Crystal record: YRuPd (Imma)

This crystal was derived from YRuIr (Imma) by replacing Ir by Pd.

r2SCAN: meta-GGA DFT (VASP), gave the structure
PBEsol: plane-wave DFT (VASP), relaxed for itself
PET-OMat-S: machine-learned potential, relaxed for itself

Computing times, on virtual CPUs of a shared Intel Xeon server
Method | k-points | One run
r2SCAN (VASP) | 10×10×10 | 2.8 min on 6 CPUs
PBEsol (VASP) | 10×10×10 | 3.3 min on 2 CPUs
HLE17 (VASP) | 10×10×10 | 9.4 min on 4 CPUs
PET-OMat-S | n/a | under 1 s on 1 CPU
One run is the wall time to compute the 6-atom cell from scratch, at fixed geometry with those k-points, plus any analysis of its bands, orbitals and charges, which differs between methods.

The density of states is a broadened average over interpolated bands, and can be 20% or more from the value at the Fermi level itself.

The crystal is orthorhombic, Imma (No. 74), with a = 5.022 Å, b = 5.409 Å, c = 8.028 Å. Its sites are Y 4e (0, 1/4, 0.618); Ru 4c (1/4, 1/4, 1/4); Pd 4a (0, 0, 0).

At 0 K, PET-OMat-S finds no imaginary vibration in a supercell of 48 atoms.

Property | Method and value
Formation energy (eV/atom) | r2SCAN gives −0.543, PBEsol gives −0.502, PET-OMat-S gives −0.508
Volume per atom (Å³) | r2SCAN gives 18.17, PBEsol gives 17.64, PET-OMat-S gives 18.40
Bulk modulus (GPa) | PET-OMat-S gives 134
Density of states at E_F (states/eV per atom) | r2SCAN gives 0.66, PBEsol gives 0.72

It has no band gap in r2SCAN, and the states at the Fermi level are mainly Ru d and Pd d.